Relaxed structures: Fe7Co

One point defect at a time was put into strained Fe7Co: Fe vacancy (site 1 of 3); Co vacancy. The perfect cell has 32 atoms. Its lattice was held, and the atoms relaxed.

Fe7Co (I4/mmm), under -2.4% of biaxial strain in the (001) plane, spin-polarized, relaxed in PBEsol (Quantum ESPRESSO):
{"group": "I4/mmm", "cell": {"a": 5.458, "c": 5.773}, "sites": [["Co", "2a", 0, 0, 0], ["Fe", "2b", 0, 0, 0.5], ["Fe", "4c", 0, 0.5, 0], ["Fe", "8f", 0.25, 0.25, 0.25]]}

A neutral Fe vacancy (site 1 of 3) in Fe7Co (I4/mmm), under -2.4% of biaxial strain in the (001) plane, 32-atom cell, spin-polarized, relaxed in PBEsol (Quantum ESPRESSO):
{"group": "Fmmm", "cell": {"a": 10.916, "b": 10.916, "c": 11.546}, "sites": [["Co", "8d", 0.25, 0, 0.25], ["Co", "8h", 0, 0.2489, 0.5], ["Fe", "4b", 0, 0, 0.5], ["Fe", "8c", 0, 0.25, 0.25], ["Fe", "8e", 0.25, 0.25, 0], ["Fe", "8f", 0.25, 0.25, 0.25], ["Fe", "8g", 0.2485, 0, 0.5], ["Fe", "8i", 0, 0, 0.2524], ["Fe", "32p", 0.1211, 0.1212, 0.1211], ["Fe", "32p", 0.1258, 0.1254, 0.3746]]}

A neutral Co vacancy in Fe7Co (I4/mmm), under -2.4% of biaxial strain in the (001) plane, 32-atom cell, spin-polarized, relaxed in PBEsol (Quantum ESPRESSO):
{"group": "I4/mmm", "cell": {"a": 7.719, "c": 11.546}, "sites": [["Co", "2b", 0, 0, 0.5], ["Co", "4d", 0, 0.5, 0.25], ["Fe", "4c", 0, 0.5, 0], ["Fe", "4e", 0, 0, 0.2517], ["Fe", "8f", 0.25, 0.25, 0.25], ["Fe", "8h", 0.2493, 0.2493, 0.5], ["Fe", "16n", 0, 0.2429, 0.1215], ["Fe", "16n", 0, 0.2512, 0.3746]]}
